Computed properties of Li2SnWS6 (R3)

The starting structure is that of LiNbO3 (R3c), with O replaced by S and Nb replaced by equal parts of Sn and W in one ordered arrangement.

Method
GPAW relaxed the cell in PBEsol, with GPAW's PBE PAW data sets, plane waves to 550 eV, Gaussian smearing of 0.1 eV. That geometry also served for the hybrid HSEsol (VASP). A copy was also relaxed with the machine-learned potential PET-OMat-S.

Computing times, on virtual CPUs of a shared server
Method | k-points | One run
PBEsol (GPAW) | 6×6×6 | 3 min on 4 CPUs
rSCAN (VASP) | 6×6×6 | not given
HSEsol (VASP) | 3×3×3 | not given
PET-OMat-S | n/a | under 1 s on 1 CPU
One run is the wall time to compute the 10-atom cell from scratch, at fixed geometry with those k-points, plus any analysis of its bands, orbitals and charges, which differs between methods.

A machine-learned potential finds that this structure, once disturbed, distorts and gains at least 9 meV per atom. Spin-orbit coupling is left out of the properties listed below, though the crystal holds W. The formation energy's elemental references include the S8 molecule. In PBEsol, the conduction edge lies off the points of symmetry and was only roughly located, which at times puts the electron mass 10% or more off.

Structure
The crystal is trigonal, R3 (No. 146, hexagonal axes), with a = 6.253 Å, c = 18.695 Å. Its sites are Li 3a (0, 0, 0.2944), 3a (0, 0, 0.7869); S 9b (0.0436, 0.3843, 0.0548), 9b (0.3032, 0.3280, 0.2035); Sn 3a (0, 0, 0.1021); W 3a (0, 0, 0.4852).

Properties
Property | Method and value
Band gap (eV) | PBEsol gives 0.53, HSEsol gives 1.18
Formation energy (eV/atom) | PBEsol gives −0.668, PET-OMat-S gives −0.636
Volume per atom (Å³) | PBEsol gives 21.10, PET-OMat-S gives 22.19
Harmonic-mean electron mass (m_e) | PBEsol gives 0.285
Harmonic-mean hole mass (m_e) | PBEsol gives 0.42

In PBEsol the gap is nearly direct; the valence edge is mainly S p; the conduction edge is mainly W d and S p.

Stability
At 0 K, PET-OMat-S finds it unstable against strain.